Relaxed structures: Y2ScRh3

Films of Y2ScRh3 were cut with (110) or (101) faces. Each has the bulk's composition, and bare surfaces. Indices refer to the conventional cell of the ordered crystal (P4/mmm). On the cubic axes of the simpler crystal in which Sc and Y aren't told apart, (110) is of the type {110} and (101) is of the type {310}. The in-plane lattice was held at the bulk's, and all atoms relaxed.

Y2ScRh3 (P4/mmm), relaxed in r2SCAN (VASP):
{"group": "P4/mmm", "cell": {"a": 3.343, "c": 10.108}, "sites": [["Rh", "1d", 0.5, 0.5, 0.5], ["Rh", "2h", 0.5, 0.5, 0.152], ["Sc", "1a", 0, 0, 0], ["Y", "2g", 0, 0, 0.3282]]}

Y2ScRh3 (P4/mmm), relaxed in PBEsol (VASP):
{"group": "P4/mmm", "cell": {"a": 3.309, "c": 10.015}, "sites": [["Rh", "1d", 0.5, 0.5, 0.5], ["Rh", "2h", 0.5, 0.5, 0.1523], ["Sc", "1a", 0, 0, 0], ["Y", "2g", 0, 0, 0.3281]]}

The (110) surface of Y2ScRh3 (P4/mmm), 9.3 Å film, relaxed in r2SCAN (VASP):
24
Lattice="10.1086 0 0 0 4.7279 0 0 0 19.9469" pbc="T T F"
Y 3.307 2.364 6.239
Y 6.802 2.364 6.239
Rh 5.054 0 6.546
Sc 0 2.364 6.614
Rh 1.517 0 6.664
Rh 8.592 0 6.664
Rh 5.054 2.364 8.663
Y 3.342 0 8.762
Y 6.767 0 8.762
Rh 1.592 2.364 8.762
Rh 8.517 2.364 8.762
Sc 0 0 8.854
Sc 0 2.364 11.093
Rh 1.592 0 11.185
Rh 8.517 0 11.185
Y 3.342 2.364 11.185
Y 6.767 2.364 11.185
Rh 5.054 0 11.284
Sc 0 0 13.333
Rh 1.517 2.364 13.283
Rh 8.592 2.364 13.283
Rh 5.054 2.364 13.401
Y 3.307 0 13.708
Y 6.802 0 13.708

The (110) surface of Y2ScRh3 (P4/mmm), 9.3 Å film, relaxed in PBEsol (VASP):
24
Lattice="10.0153 0 0 0 4.679 0 0 0 19.9469" pbc="T T F"
Y 3.276 2.339 6.277
Y 6.739 2.339 6.277
Rh 5.008 0 6.594
Sc 0 2.339 6.635
Rh 1.51 0 6.702
Rh 8.505 0 6.702
Rh 5.008 2.339 8.668
Y 3.312 0 8.779
Y 6.704 0 8.779
Rh 1.58 2.339 8.767
Rh 8.435 2.339 8.767
Sc 0 0 8.865
Sc 0 2.339 11.082
Rh 1.58 0 11.18
Rh 8.435 0 11.18
Y 3.312 2.339 11.168
Y 6.704 2.339 11.168
Rh 5.008 0 11.279
Rh 1.51 2.339 13.245
Rh 8.505 2.339 13.245
Sc 0 0 13.312
Rh 5.008 2.339 13.353
Y 3.276 0 13.67
Y 6.739 0 13.67

The (101) surface of Y2ScRh3 (P4/mmm), 9.4 Å film, relaxed in r2SCAN (VASP):
18
Lattice="10.6466 0 0 0 3.3431 0 0 0 21.41" pbc="T T F"
Y 6.297 0 6.626
Rh 0.706 1.672 6.772
Sc 9.601 0 7.616
Rh 4.587 1.672 7.781
Y 2.298 0 8.273
Rh 7.605 1.672 8.639
Rh 10.591 1.672 9.547
Y 5.478 0 9.898
Sc 8.66 0 10.705
Rh 3.337 1.672 10.705
Y 1.196 0 11.512
Rh 6.729 1.672 11.863
Rh 9.716 1.672 12.771
Y 4.376 0 13.137
Rh 2.087 1.672 13.629
Sc 7.719 0 13.794
Rh 5.968 1.672 14.638
Y 0.377 0 14.784

The (101) surface of Y2ScRh3 (P4/mmm), 9.4 Å film, relaxed in PBEsol (VASP):
18
Lattice="10.5472 0 0 0 3.3085 0 0 0 21.41" pbc="T T F"
Y 6.249 0 6.662
Rh 0.706 1.654 6.807
Sc 9.506 0 7.628
Rh 4.557 1.654 7.829
Y 2.279 0 8.3
Rh 7.53 1.654 8.664
Rh 10.489 1.654 9.548
Y 5.433 0 9.916
Sc 8.579 0 10.705
Rh 3.306 1.654 10.705
Y 1.178 0 11.494
Rh 6.669 1.654 11.861
Rh 9.629 1.654 12.746
Y 4.332 0 13.11
Rh 2.054 1.654 13.581
Sc 7.653 0 13.782
Rh 5.906 1.654 14.603
Y 0.363 0 14.748
